Crystal record: OsOBrCl (C2/c)

This crystal was derived from OsOCl2 (Immm) by replacing 50% of the Cl by Br in an ordered pattern.

VASP relaxed the cell in r2SCAN+D3(BJ), with PBE PAW potentials (O, Cl, Br, Os), a 520 eV cutoff, Gaussian smearing of 0.1 eV.

Computing times, on virtual CPUs of a shared Intel Xeon server
Method | k-points | One run
r2SCAN+D3(BJ) (VASP) | 8×8×8 | not given
r2SCAN+D3(BJ) (GPAW) | 8×8×8 | 16 min on 8 CPUs
TM (VASP) | 8×8×8 | not given
One run is the wall time to compute the 8-atom cell from scratch, at fixed geometry with those k-points, plus any analysis of its bands, orbitals and charges, which differs between methods.

The formation energy's elemental references include the Br2 molecule. The density of states is a broadened average over interpolated bands, and can be 20% or more from the value at the Fermi level itself.

Monoclinic, C2/c (No. 15), with a = 5.206 Å, b = 11.721 Å, c = 5.230 Å, β = 90.5°
O 4e (0, 1/4, 3/4)
Cl 4e (0, 0.1189, 1/4)
Br 4e (0, 0.3989, 1/4)
Os 4d (1/4, 3/4, 0)

Formation energy (eV/atom): r2SCAN+D3(BJ) gives −0.764
Volume per atom (Å³): r2SCAN+D3(BJ) gives 19.95
Density of states within 0.4 eV of E_F (states/eV per atom): r2SCAN+D3(BJ) gives 0.25

It has no band gap in r2SCAN+D3(BJ), and the states at the Fermi level are mainly Os d and O p. Local-orbital LDA in the program SIESTA disagrees on the formation energy, giving −1.098 eV/atom. The hybrid HSE12s in the program VASP has no result, as it failed a test of convergence. The hybrid HSE06+D3(BJ) in the program VASP has no result, as it failed a test of convergence.